Relaxed structures from a DFT study of interstitial W in AlF3 (R-3c)

They can include metastable forms and reference structures, such as a clean host or a free molecule. Learned potentials proposed many of the starting structures, and made any amorphous part.

A periodic cell (Al16F48W, charge +4, atomic moments summing to 1.9 μB), relaxed in r2SCAN:
65
Lattice="-4.884 -8.4593 0 -9.768 0 0 -4.884 -2.8198 -8.323" pbc="T T T"
Al -14.717 -11.259 -8.31
Al -19.482 -11.238 -8.305
Al -17.055 -7.093 -8.302
Al -12.138 -7.141 -8.277
F -13.67 -7.359 -7.387
F -11.883 -5.61 -7.441
F -9.263 -9.858 -7.305
F -16.1 -8.167 -7.294
F -11.171 -8.188 -7.276
F -6.778 -5.665 -7.252
F -8.849 -3.957 -7.261
F -11.252 -3.13 -7.311
F -6.346 -3.047 -7.285
F -14.193 -9.898 -7.234
F -8.741 -7.322 -7.245
F -13.733 -3.897 -7.205
Al -7.332 -4.217 -6.53
Al -9.715 -8.505 -6.278
Al -14.68 -8.426 -6.29
Al -12.222 -4.216 -6.3
F -10.743 -4.695 -5.326
F -10.804 -9.597 -5.212
F -15.622 -9.473 -5.171
F -8.341 -8.787 -5.2
F -13.212 -8.603 -5.248
F -10.27 -7.173 -5.202
F -15.106 -6.941 -5.217
F -13.157 -5.326 -5.206
F -12.583 -2.845 -5.196
F -8.213 -5.267 -5.074
F -7.852 -2.832 -5.092
F -6.051 -4.415 -5.004
Al -17.098 -9.855 -4.212
Al -12.243 -9.565 -4.215
Al -10.016 -5.826 -4.193
Al -14.438 -5.732 -4.125
W -7.449 -4.139 -3.522
F -9.432 -4.217 -3.308
F -8.743 -1.712 -3.165
F -11.696 -8.413 -3.063
F -6.932 -8.421 -3.145
F -8.792 -6.612 -3.102
F -11.342 -5.932 -3.102
F -6.38 -5.842 -3.058
F -4.462 -4.263 -3.103
F -6.329 -2.558 -3.137
F -11.226 -2.459 -3.127
F -3.879 -1.769 -3.131
F -13.677 -6.832 -3.035
Al -9.894 -2.7 -2.061
Al -7.378 -7.189 -1.983
Al -12.215 -7.048 -1.961
Al -4.708 -2.806 -1.97
F -8.151 -3.418 -1.587
F -5.858 -7.411 -1.076
F -10.691 -3.912 -1.055
F -5.833 -3.929 -1.066
F -5.331 -1.422 -1.053
F -13.148 -8.194 -0.991
F -8.355 -8.23 -0.995
F -10.731 -7.306 -1.027
F -7.723 -5.711 -1.024
F -12.691 -5.623 -1.017
F -3.31 -3.1 -0.983
F -10.153 -1.411 -0.962

A periodic cell (Al16F48W, charge +2, atomic moments summing to 1.9 μB), relaxed in r2SCAN:
65
Lattice="-4.884 -8.4593 0 -9.768 0 0 -4.884 -2.8198 -8.323" pbc="T T T"
F -6.761 -5.692 -7.357
F -8.874 -3.986 -7.358
F -6.341 -3.008 -7.356
F -9.313 -9.857 -7.321
F -16.081 -8.151 -7.323
F -11.189 -8.139 -7.35
F -13.65 -7.388 -7.341
F -11.775 -5.627 -7.346
F -11.229 -3.143 -7.328
F -14.207 -9.896 -7.237
F -8.744 -7.36 -7.24
F -13.675 -3.897 -7.235
Al -7.326 -4.229 -6.677
Al -9.793 -8.49 -6.276
Al -14.659 -8.42 -6.273
Al -12.167 -4.239 -6.276
F -10.866 -9.577 -5.255
F -15.065 -6.942 -5.259
F -10.685 -4.624 -5.261
F -15.654 -9.451 -5.195
F -8.4 -8.833 -5.198
F -13.234 -8.561 -5.164
F -10.386 -7.182 -5.173
F -13 -5.401 -5.165
F -12.562 -2.858 -5.199
F -8.407 -5.746 -5.063
F -5.471 -4.412 -5.059
F -8.092 -2.534 -5.059
Al -17.091 -9.868 -4.201
Al -9.955 -5.825 -4.153
W -7.327 -4.226 -4.203
Al -12.273 -9.614 -4.148
Al -14.392 -5.71 -4.149
F -6.391 -5.904 -3.27
F -9.242 -4.199 -3.272
F -6.339 -2.586 -3.269
F -6.971 -8.429 -3.152
F -11.138 -2.436 -3.152
F -3.864 -1.823 -3.153
F -11.645 -8.402 -3.065
F -13.658 -6.861 -3.066
F -11.323 -5.895 -3.076
F -8.906 -6.738 -2.972
F -4.356 -4.344 -2.971
F -8.707 -1.601 -2.968
Al -12.208 -7.051 -2.002
Al -7.373 -7.106 -2.045
Al -4.806 -2.833 -2.044
Al -9.791 -2.748 -2.044
F -5.837 -7.38 -1.145
F -7.709 -5.635 -1.1
F -10.796 -3.943 -1.147
F -5.912 -3.858 -1.099
F -8.351 -3.194 -1.098
F -5.339 -1.365 -1.146
F -13.142 -8.195 -1.012
F -8.31 -8.164 -0.97
F -10.75 -7.284 -1.014
F -12.729 -5.669 -1.014
F -3.423 -3.113 -0.966
F -10.24 -1.411 -0.964
Al -14.594 -8.428 -0.026
Al -9.822 -8.426 -0.029
Al -12.208 -4.294 -0.028
Al -7.322 -4.23 -0.019

A periodic cell (Al16F48W), relaxed in r2SCAN:
65
Lattice="-4.884 -8.4593 0 -9.768 0 0 -4.884 -2.8198 -8.323" pbc="T T T"
Al -17.021 -7.074 -8.256
Al -14.631 -2.844 -8.307
Al -9.774 -2.802 -8.262
F -8.784 -7.367 -7.355
F -11.679 -5.717 -7.37
F -13.606 -4.023 -7.407
F -16.105 -8.237 -7.303
F -11.194 -8.166 -7.264
F -13.678 -7.432 -7.301
F -8.712 -3.904 -7.269
F -14.206 -9.893 -7.236
F -9.312 -9.915 -7.207
F -11.193 -3.167 -7.197
F -6.262 -3.201 -7.227
F -6.809 -5.709 -7.127
Al -12.197 -4.406 -6.323
Al -14.713 -8.508 -6.237
Al -9.704 -8.425 -6.234
Al -7.308 -4.233 -6.204
F -13.231 -5.631 -5.436
F -8.168 -8.527 -5.32
F -12.807 -3.147 -5.304
F -15.701 -9.606 -5.185
F -10.812 -9.521 -5.226
F -13.273 -8.739 -5.223
F -15.208 -7.12 -5.214
F -10.187 -7.039 -5.207
F -8.309 -5.275 -5.163
F -10.799 -4.645 -5.211
F -7.777 -2.778 -5.235
F -5.795 -4.509 -5.124
Al -12.371 -9.799 -4.153
Al -14.583 -5.801 -4.207
Al -7.388 -9.777 -4.076
Al -9.762 -5.651 -4.14
W -4.627 -2.546 -4.038
F -3.989 -4.463 -3.407
F -9.601 -9.162 -3.192
F -11.917 -8.417 -3.142
F -13.678 -6.842 -3.107
F -8.704 -6.659 -3.11
F -11.192 -6.005 -3.106
F -6.241 -5.969 -3.092
F -9.36 -4.219 -3.124
F -11.205 -2.5 -3.092
F -6.593 -2.396 -3.104
F -8.907 -1.676 -3.141
F -6.85 -8.438 -3.049
Al -12.213 -7.044 -2.06
Al -7.312 -7.047 -2.055
Al -9.789 -2.821 -2.071
Al -4.765 -2.782 -1.69
F -12.632 -5.589 -1.069
F -8.309 -3.183 -1.062
F -13.22 -8.093 -1.001
F -8.352 -8.119 -1.006
F -10.798 -7.401 -0.997
F -5.903 -7.382 -0.967
F -7.762 -5.661 -1.034
F -5.826 -4.014 -1.011
F -10.719 -3.913 -0.971
F -10.22 -1.412 -1.027
F -3.292 -3.03 -0.817
F -5.407 -1.444 -0.804
Al -7.338 -4.296 -0.002

A periodic cell (Al16F48W, atomic moments summing to 1.9 μB), relaxed in r2SCAN:
65
Lattice="-4.884 -8.4593 0 -9.768 0 0 -4.884 -2.8198 -8.323" pbc="T T T"
Al -14.668 -11.241 -8.264
Al -12.199 -7.09 -8.315
Al -14.653 -2.851 -8.29
Al -16.997 -7.111 -8.241
F -13.603 -3.981 -7.353
F -14.156 -9.877 -7.265
F -16.075 -8.275 -7.301
F -11.167 -8.132 -7.314
F -13.656 -7.396 -7.288
F -8.764 -7.404 -7.348
F -11.687 -5.684 -7.34
F -8.731 -3.919 -7.304
F -9.328 -9.931 -7.207
F -6.291 -3.238 -7.241
F -11.176 -3.141 -7.164
F -6.82 -5.748 -7.133
Al -14.661 -8.496 -6.254
Al -12.201 -4.363 -6.28
Al -9.725 -8.449 -6.238
Al -7.344 -4.267 -6.216
F -10.97 -9.551 -5.403
F -8.158 -8.664 -5.369
F -13.262 -5.549 -5.394
F -15.602 -9.624 -5.185
F -13.274 -8.734 -5.201
F -15.212 -7.143 -5.219
F -10.191 -7.056 -5.229
F -8.368 -5.312 -5.197
F -10.815 -4.645 -5.17
F -5.932 -4.62 -5.161
F -12.724 -3.046 -5.242
F -7.838 -2.825 -5.238
Al -12.344 -9.843 -4.184
Al -14.666 -5.784 -4.228
Al -9.768 -5.684 -4.135
Al -16.929 -9.755 -4.007
W -4.481 -2.358 -3.958
F -9.763 -8.963 -3.469
F -4.249 -4.41 -3.39
F -6.53 -2.461 -3.154
F -12.007 -8.469 -3.104
F -13.696 -6.789 -3.121
F -8.689 -6.683 -3.117
F -11.195 -6.047 -3.111
F -6.283 -5.959 -3.068
F -9.334 -4.277 -3.085
F -11.125 -2.544 -3.07
F -8.864 -1.747 -3.143
F -6.718 -8.38 -3.034
Al -12.247 -7.058 -2.071
Al -7.315 -7.027 -2.033
Al -9.726 -2.861 -2.04
Al -4.721 -2.757 -1.614
F -12.624 -5.582 -1.084
F -13.252 -8.075 -0.988
F -8.371 -8.133 -1.043
F -10.821 -7.398 -0.995
F -7.778 -5.642 -1.017
F -5.816 -3.985 -1.025
F -8.261 -3.161 -1.045
F -10.183 -1.432 -1.02
F -5.931 -7.376 -0.925
F -10.677 -3.936 -0.941
F -3.252 -3.043 -0.783
F -5.45 -1.41 -0.815

A periodic cell (Al16F48W, charge -2, atomic moments summing to 1.7 μB), relaxed in r2SCAN:
65
Lattice="-4.884 -8.4593 0 -9.768 0 0 -4.884 -2.8198 -8.323" pbc="T T T"
Al -14.678 -11.229 -8.262
Al -7.346 -7.032 -8.276
Al -12.177 -6.933 -8.12
F -6.312 -3.338 -7.381
F -14.276 -9.75 -7.283
F -8.793 -7.467 -7.317
F -6.939 -5.65 -7.256
F -13.609 -3.922 -7.317
F -9.413 -9.942 -7.198
F -16.096 -8.087 -7.221
F -11.215 -8.099 -7.184
F -11.596 -5.574 -7.161
F -8.793 -3.8 -7.246
F -11.23 -3.07 -7.24
F -13.659 -7.148 -7.075
Al -9.762 -8.479 -6.21
Al -14.651 -8.376 -6.19
Al -12.225 -4.18 -6.234
Al -7.353 -4.211 -6.137
F -7.647 -2.391 -5.659
F -8.595 -5.463 -5.626
F -5.652 -4.623 -5.425
F -8.267 -8.81 -5.258
F -15.623 -9.547 -5.193
F -13.212 -8.633 -5.168
F -10.281 -7.038 -5.244
F -13.124 -5.328 -5.179
F -12.72 -2.794 -5.235
F -10.698 -9.47 -5.086
F -15.145 -7.054 -5.096
F -10.831 -4.417 -5.142
F -7.486 -4.043 -4.266
Al -12.218 -9.837 -4.217
Al -14.585 -5.591 -4.166
Al -9.848 -5.615 -4.199
Al -12.183 -1.461 -4.189
F -8.774 -1.846 -3.307
F -6.968 -8.492 -3.182
F -11.334 -6.029 -3.192
F -4.364 -4.142 -3.151
F -11.197 -2.548 -3.185
F -11.979 -8.504 -3.055
F -9.602 -8.171 -3.139
F -13.655 -6.693 -3.101
F -6.263 -2.373 -3.076
F -3.758 -1.849 -3.071
F -6.101 -5.756 -3.044
Al -8.227 -7.405 -2.554
W -8.087 -4.977 -2.629
Al -9.743 -3.017 -2.181
Al -12.248 -7.053 -2.065
Al -4.87 -2.797 -2.046
F -10.082 -1.482 -1.175
F -13.187 -8.098 -0.965
F -10.812 -7.363 -0.997
F -5.852 -7.419 -1.021
F -12.621 -5.618 -1.025
F -5.878 -3.903 -1.005
F -10.837 -3.841 -0.957
F -3.491 -3.147 -0.97
F -5.311 -1.403 -0.973
F -8.362 -8.138 -0.948
F -8.124 -2.963 -0.857
F -7.922 -5.5 -0.638
Al -0.06 -0.038 -0.079

A periodic cell (Al16F48W, charge -4), relaxed in r2SCAN:
65
Lattice="-4.884 -8.4593 0 -9.768 0 0 -4.884 -2.8198 -8.323" pbc="T T T"
F -12.219 -9.539 -7.71
F -12.144 -5.567 -7.485
F -9.642 -9.745 -7.442
F -8.688 -7.418 -7.41
F -13.767 -7.324 -7.405
F -6.343 -3.313 -7.443
F -11.304 -3.171 -7.426
F -14.48 -9.924 -7.275
F -16.123 -8.108 -7.333
F -6.949 -5.679 -7.207
F -8.796 -3.916 -7.241
F -13.672 -3.635 -7.122
F -11.081 -7.584 -7.016
Al -14.63 -8.397 -6.341
Al -9.759 -8.361 -6.295
Al -12.125 -4.281 -6.29
Al -7.294 -4.198 -6.27
F -8.306 -9.165 -5.558
F -10.665 -4.812 -5.649
F -5.692 -4.424 -5.357
F -7.598 -2.668 -5.421
F -13.198 -8.695 -5.304
F -15.053 -6.964 -5.294
F -15.582 -9.435 -5.229
F -10.784 -9.359 -5.184
F -13.124 -5.33 -5.223
F -9.552 -7.091 -5.084
F -12.302 -2.934 -5.103
F -8.027 -5.034 -4.971
Al -12.22 -9.818 -4.261
Al -14.563 -5.567 -4.267
Al -17.022 -9.806 -4.207
F -7.203 -8.241 -3.528
F -8.84 -1.854 -3.49
F -9.956 -4.07 -3.365
Al -9.469 -6.783 -3.31
F -11.252 -6.283 -3.265
F -6.164 -5.718 -3.277
F -6.255 -2.501 -3.282
F -3.799 -1.912 -3.279
F -4.309 -4.21 -3.165
F -13.698 -6.687 -3.147
F -12.166 -8.577 -3.023
F -9.828 -8.39 -3.014
F -11.169 -2.102 -2.944
W -8.064 -4.961 -2.764
Al -4.816 -2.784 -2.16
Al -12.29 -7.062 -2.1
Al -9.564 -2.858 -2.119
F -7.85 -2.159 -1.278
F -5.918 -7.541 -1.245
F -12.581 -5.54 -1.185
Al -7.542 -6.63 -1.089
F -3.378 -3.051 -1.073
F -5.281 -1.436 -1.075
F -8.38 -8.26 -0.955
F -10.898 -7.413 -1.014
F -5.711 -3.778 -1.043
F -10.793 -3.744 -1.002
F -10.041 -1.443 -0.993
F -13.27 -7.955 -0.95
Al -7.578 -3.911 -0.521
Al -12.179 -4.177 -0.064
Al -4.938 -8.437 -0.043
Al -4.946 -0.06 -0.008

A periodic cell (Al16F48W, charge +6), relaxed in r2SCAN:
65
Lattice="-4.884 -8.4593 0 -9.768 0 0 -4.884 -2.8198 -8.323" pbc="T T T"
Al -9.772 -11.243 -8.261
Al -17.064 -7.101 -8.268
Al -9.821 -2.858 -8.263
Al -12.225 -7.067 -8.202
F -11.209 -8.218 -7.458
F -13.734 -7.363 -7.462
F -11.729 -5.608 -7.465
F -14.153 -9.883 -7.295
F -9.292 -9.882 -7.29
F -16.127 -8.194 -7.293
F -8.813 -7.33 -7.297
F -13.694 -3.977 -7.285
F -11.238 -3.118 -7.288
F -6.837 -5.706 -7.125
F -8.834 -3.941 -7.115
F -6.319 -3.088 -7.109
Al -7.327 -4.254 -6.375
Al -14.711 -8.457 -6.318
Al -9.771 -8.523 -6.315
Al -12.176 -4.212 -6.316
F -13.251 -8.606 -5.288
F -10.368 -7.181 -5.289
F -13.024 -5.407 -5.282
F -10.91 -9.599 -5.231
F -15.618 -9.548 -5.243
F -8.369 -8.765 -5.245
F -15.072 -6.92 -5.239
F -10.669 -4.658 -5.238
F -12.67 -2.88 -5.243
F -8.121 -5.282 -4.769
F -6.037 -4.391 -4.76
F -7.853 -3.023 -4.742
Al -17.105 -9.884 -4.341
Al -12.335 -9.538 -4.199
Al -10.025 -5.922 -4.202
Al -14.292 -5.737 -4.2
F -6.834 -8.514 -3.215
F -11.286 -2.549 -3.217
F -3.893 -1.679 -3.218
F -8.831 -6.838 -3.131
F -6.391 -5.888 -3.129
F -9.233 -4.245 -3.125
W -7.332 -4.239 -3.125
F -4.327 -4.248 -3.134
F -6.379 -2.601 -3.12
F -8.85 -1.631 -3.119
F -11.719 -8.444 -3.04
F -13.66 -6.816 -3.038
F -11.279 -5.949 -3.042
Al -7.444 -7.415 -2.059
Al -4.535 -2.758 -2.06
Al -10.032 -2.557 -2.056
Al -12.218 -7.072 -1.918
F -7.852 -5.445 -1.49
F -6.028 -4.1 -1.499
F -8.111 -3.195 -1.5
F -8.369 -8.348 -0.981
F -13.255 -8.186 -1.011
F -10.733 -7.409 -1.016
F -6.031 -7.342 -1.016
F -12.669 -5.616 -1.015
F -10.673 -3.83 -1.028
F -3.268 -3.09 -0.977
F -5.3 -1.571 -1.012
F -10.381 -1.305 -0.961

A periodic cell (Al16F48W, charge -3, atomic moments summing to 0.9 μB), relaxed in r2SCAN:
65
Lattice="-4.884 -8.4593 0 -9.768 0 0 -4.884 -2.8198 -8.323" pbc="T T T"
Al -14.667 -11.214 -8.3
Al -7.353 -7.036 -8.279
Al -12.17 -6.904 -8.121
F -14.287 -9.733 -7.303
F -8.784 -7.477 -7.312
F -6.935 -5.659 -7.254
F -13.584 -3.903 -7.274
F -8.743 -3.76 -7.329
F -6.286 -3.339 -7.349
F -9.398 -9.941 -7.184
F -16.107 -8.09 -7.215
F -11.199 -8.074 -7.165
F -11.19 -3.086 -7.228
F -13.674 -7.142 -7.085
F -11.553 -5.592 -7.096
Al -9.763 -8.479 -6.199
Al -14.65 -8.37 -6.198
Al -12.197 -4.185 -6.205
Al -7.374 -4.218 -6.148
F -8.695 -5.389 -5.744
F -7.698 -2.374 -5.681
F -5.62 -4.654 -5.447
F -8.274 -8.828 -5.254
F -15.619 -9.532 -5.185
F -13.208 -8.617 -5.183
F -10.263 -7.055 -5.226
F -13.12 -5.339 -5.166
F -12.688 -2.783 -5.221
F -10.719 -9.493 -5.105
F -15.146 -7.062 -5.088
F -10.842 -4.407 -5.092
F -7.455 -4.067 -4.343
Al -12.236 -9.851 -4.23
Al -14.593 -5.597 -4.16
Al -9.807 -5.617 -4.17
Al -12.171 -1.443 -4.157
F -8.793 -1.841 -3.338
F -7.035 -8.467 -3.171
F -11.382 -6.061 -3.224
F -4.346 -4.145 -3.153
F -11.184 -2.523 -3.159
F -12.021 -8.527 -3.056
F -9.68 -8.275 -3.132
F -13.68 -6.717 -3.094
F -6.27 -2.39 -3.094
F -3.754 -1.878 -3.073
F -6.072 -5.732 -3.004
W -8.07 -5.008 -2.657
Al -8.374 -7.336 -2.632
Al -9.702 -3.076 -2.183
Al -12.261 -7.062 -2.076
Al -4.876 -2.797 -2.053
F -10.064 -1.5 -1.153
F -8.386 -8.125 -1.006
F -10.844 -7.37 -0.995
F -5.802 -7.427 -0.993
F -12.638 -5.622 -1.029
F -5.866 -3.889 -1.008
F -3.501 -3.148 -0.963
F -5.327 -1.407 -0.983
F -13.167 -8.113 -0.949
F -10.854 -3.843 -0.95
F -8.064 -2.836 -0.734
F -7.831 -5.484 -0.622
Al -9.806 -0.062 -0.064

A periodic cell (Al16F48W, charge -1, atomic moments summing to 0.9 μB), relaxed in r2SCAN:
65
Lattice="-4.884 -8.4593 0 -9.768 0 0 -4.884 -2.8198 -8.323" pbc="T T T"
Al -17.058 -7.058 -8.311
Al -12.169 -6.948 -8.239
Al -9.787 -2.824 -8.226
F -6.808 -5.627 -7.351
F -6.336 -3.207 -7.429
F -9.398 -9.916 -7.311
F -11.194 -8.148 -7.318
F -8.728 -7.388 -7.291
F -13.647 -3.886 -7.257
F -14.222 -9.846 -7.236
F -16.065 -8.115 -7.234
F -13.616 -7.344 -7.199
F -11.654 -5.632 -7.196
F -8.74 -3.892 -7.216
F -11.173 -3.179 -7.166
Al -9.731 -8.496 -6.296
Al -7.209 -4.211 -6.295
Al -14.638 -8.43 -6.193
Al -12.238 -4.268 -6.203
F -10.191 -7.02 -5.385
F -7.362 -2.645 -5.395
F -8.271 -8.879 -5.296
F -7.953 -5.409 -5.26
F -5.717 -4.496 -5.256
F -15.62 -9.559 -5.192
F -13.195 -8.753 -5.175
F -13.226 -5.42 -5.231
F -12.658 -2.877 -5.165
F -10.693 -9.388 -5.094
F -15.118 -7.048 -5.126
F -10.961 -4.762 -5.071
F -9.136 -3.556 -4.362
Al -12.162 -1.483 -4.179
Al -12.174 -9.822 -4.147
Al -14.587 -5.615 -4.134
Al -10.041 -5.952 -4.003
F -6.958 -8.462 -3.216
F -9.507 -7.721 -3.181
W -8.102 -4.786 -3.172
F -11.828 -8.443 -3.058
F -13.714 -6.763 -3.056
F -4.292 -4.173 -3.134
F -11.162 -2.515 -3.116
F -6.274 -2.498 -3.111
F -3.822 -1.751 -3.101
F -8.672 -1.64 -3.051
F -11.46 -5.983 -3.009
F -6.144 -5.686 -3.01
Al -7.956 -7.236 -2.441
Al -9.653 -2.94 -2.09
Al -4.816 -2.808 -2.059
Al -12.313 -7.105 -1.969
F -5.928 -7.441 -1.132
F -7.799 -5.329 -1.079
F -10.197 -1.495 -1.083
F -13.216 -8.222 -0.988
F -10.777 -3.972 -1.029
F -5.829 -3.832 -1.003
F -3.406 -3.144 -1.015
F -5.267 -1.391 -1.009
F -8.383 -8.063 -0.946
F -10.858 -7.403 -0.914
F -12.707 -5.689 -0.934
F -8.235 -2.896 -0.78
Al -4.961 -8.485 -0.117

A periodic cell (Al16F48W, charge +1, atomic moments summing to 0.9 μB), relaxed in r2SCAN:
65
Lattice="-4.884 -8.4593 0 -9.768 0 0 -4.884 -2.8198 -8.323" pbc="T T T"
F -11.196 -8.137 -7.354
F -6.806 -5.65 -7.382
F -11.776 -5.634 -7.353
F -8.871 -3.973 -7.396
F -6.349 -3.017 -7.39
F -9.325 -9.86 -7.323
F -16.084 -8.116 -7.312
F -13.649 -7.381 -7.346
F -8.765 -7.37 -7.256
F -11.223 -3.153 -7.333
F -14.224 -9.874 -7.249
F -13.655 -3.899 -7.24
Al -7.352 -4.19 -6.6
Al -9.806 -8.489 -6.272
Al -14.654 -8.404 -6.266
Al -12.155 -4.256 -6.266
F -10.876 -9.58 -5.277
F -15.056 -6.937 -5.262
F -10.663 -4.647 -5.284
F -15.658 -9.441 -5.2
F -8.402 -8.845 -5.213
F -13.226 -8.537 -5.16
F -10.402 -7.192 -5.163
F -12.542 -2.864 -5.204
F -12.974 -5.42 -5.148
F -5.387 -4.399 -5.051
F -8.372 -5.89 -5.008
F -8.178 -2.485 -5.049
Al -17.092 -9.869 -4.206
Al -12.281 -9.648 -4.158
W -7.32 -4.238 -4.202
Al -9.905 -5.824 -4.15
Al -14.409 -5.689 -4.136
F -6.321 -2.525 -3.253
F -6.98 -8.442 -3.156
F -6.34 -5.968 -3.231
F -9.305 -4.207 -3.248
F -11.148 -2.429 -3.155
F -3.864 -1.821 -3.171
F -11.663 -8.406 -3.077
F -13.649 -6.85 -3.067
F -11.306 -5.905 -3.087
F -8.937 -6.772 -2.917
F -4.318 -4.344 -2.943
F -8.715 -1.582 -2.941
Al -7.357 -7.088 -2.07
Al -9.786 -2.77 -2.07
Al -4.834 -2.828 -2.077
Al -12.204 -7.047 -2.015
F -5.831 -7.394 -1.15
F -5.336 -1.352 -1.163
F -7.703 -5.638 -1.09
F -10.81 -3.932 -1.145
F -5.916 -3.85 -1.097
F -8.354 -3.2 -1.097
F -13.146 -8.179 -1.008
F -8.295 -8.143 -0.969
F -10.758 -7.291 -1.011
F -12.706 -5.661 -1.01
F -3.451 -3.107 -0.981
F -10.224 -1.429 -0.973
Al -14.604 -8.445 -0.025
Al -9.809 -8.424 -0.035
Al -12.221 -4.259 -0.024
Al -7.323 -4.231 -0.03

A periodic cell (Al16F48W, charge +1, atomic moments summing to 2.8 μB), relaxed in r2SCAN:
65
Lattice="-4.884 -8.4593 0 -9.768 0 0 -4.884 -2.8198 -8.323" pbc="T T T"
Al -7.35 -6.977 -8.286
F -14.383 -9.784 -7.356
F -13.666 -7.358 -7.369
F -6.269 -3.079 -7.379
F -9.268 -9.877 -7.3
F -11.204 -8.177 -7.321
F -8.804 -7.337 -7.263
F -11.772 -5.659 -7.326
F -6.972 -5.501 -7.272
F -8.961 -3.93 -7.348
F -11.274 -3.158 -7.347
F -16.141 -8.013 -7.234
F -13.657 -3.945 -7.233
Al -7.471 -3.922 -6.476
Al -9.757 -8.495 -6.277
Al -14.681 -8.37 -6.272
Al -12.163 -4.272 -6.254
F -7.921 -2.191 -5.755
F -15.087 -6.922 -5.261
F -10.723 -9.57 -5.191
F -15.626 -9.451 -5.175
F -8.331 -8.807 -5.212
F -13.237 -8.439 -5.165
F -10.378 -7.199 -5.174
F -10.68 -4.659 -5.249
F -12.551 -2.863 -5.213
F -13.033 -5.399 -5.143
F -8.365 -5.809 -4.974
F -5.526 -4.43 -4.972
Al -12.284 -9.678 -4.333
Al -12.195 -1.43 -4.198
Al -9.913 -5.868 -4.138
Al -14.442 -5.718 -4.109
W -7.352 -4.274 -4.076
F -9.305 -4.297 -3.175
F -6.325 -2.605 -3.231
F -11.165 -2.511 -3.156
F -8.739 -1.777 -3.228
F -3.874 -1.833 -3.184
F -11.761 -8.482 -3.109
F -6.958 -8.532 -3.074
F -13.637 -6.856 -3.057
F -6.224 -6.146 -3.106
F -11.313 -5.943 -3.103
F -8.892 -6.818 -2.93
F -4.337 -4.357 -2.933
Al -9.777 -2.792 -2.083
Al -4.833 -2.831 -2.07
Al -12.217 -7.058 -2.021
Al -7.325 -7.146 -2.017
F -5.35 -1.363 -1.165
F -5.824 -7.414 -1.059
F -10.752 -7.333 -1.098
F -7.697 -5.652 -1.089
F -5.889 -3.869 -1.06
F -8.307 -3.187 -1.138
F -10.132 -1.39 -1.07
F -13.122 -8.186 -0.997
F -12.632 -5.626 -0.991
F -10.78 -3.85 -1.033
F -3.439 -3.075 -0.996
F -8.3 -8.163 -0.922
Al -9.86 -8.421 -0.048
Al -7.312 -4.25 -0.019
Al -9.678 -0.007 -0.006

A periodic cell (Al16F48W, charge +3, atomic moments summing to 2.9 μB), relaxed in r2SCAN:
65
Lattice="-4.884 -8.4593 0 -9.768 0 0 -4.884 -2.8198 -8.323" pbc="T T T"
Al -12.207 -7.049 -8.318
F -14.191 -9.909 -7.251
F -9.292 -9.858 -7.314
F -16.096 -8.171 -7.316
F -11.185 -8.14 -7.334
F -13.656 -7.39 -7.326
F -8.745 -7.341 -7.259
F -6.795 -5.675 -7.322
F -11.774 -5.619 -7.335
F -8.839 -3.965 -7.325
F -13.692 -3.901 -7.251
F -11.232 -3.118 -7.311
F -6.34 -3.049 -7.325
Al -7.325 -4.23 -6.587
Al -14.675 -8.456 -6.29
Al -9.756 -8.483 -6.29
Al -12.192 -4.209 -6.291
F -10.817 -9.568 -5.234
F -15.649 -9.493 -5.2
F -8.368 -8.805 -5.199
F -13.233 -8.687 -5.214
F -10.279 -7.119 -5.218
F -15.087 -6.986 -5.243
F -8.279 -5.354 -5.203
F -13.114 -5.347 -5.223
F -10.715 -4.588 -5.244
F -5.871 -4.497 -5.202
F -12.605 -2.847 -5.199
F -7.817 -2.836 -5.203
Al -17.091 -9.869 -4.197
Al -12.228 -9.633 -4.179
Al -9.96 -5.776 -4.183
Al -14.434 -5.739 -4.183
W -7.324 -4.23 -3.738
F -11.685 -8.405 -3.087
F -6.926 -8.443 -3.136
F -13.642 -6.824 -3.089
F -8.772 -6.667 -3.144
F -11.302 -5.921 -3.097
F -6.31 -5.947 -3.132
F -4.487 -4.266 -3.144
F -9.317 -4.244 -3.14
F -11.171 -2.469 -3.136
F -6.34 -2.5 -3.139
F -8.716 -1.756 -3.149
F -3.871 -1.78 -3.134
Al -7.359 -7.149 -2.015
Al -12.208 -7.049 -2.002
Al -4.777 -2.801 -2.015
Al -9.834 -2.739 -2.015
F -5.856 -7.371 -1.082
F -7.734 -5.635 -1.112
F -10.772 -3.928 -1.074
F -5.899 -3.88 -1.109
F -8.334 -3.17 -1.113
F -5.337 -1.387 -1.083
F -13.156 -8.193 -1.031
F -8.348 -8.179 -1.012
F -10.743 -7.299 -1.033
F -12.722 -5.653 -1.035
F -3.394 -3.138 -1.003
F -10.231 -1.372 -1.004
Al -14.598 -8.422 -0.014
Al -9.824 -8.433 -0.015
Al -12.2 -4.293 -0.014
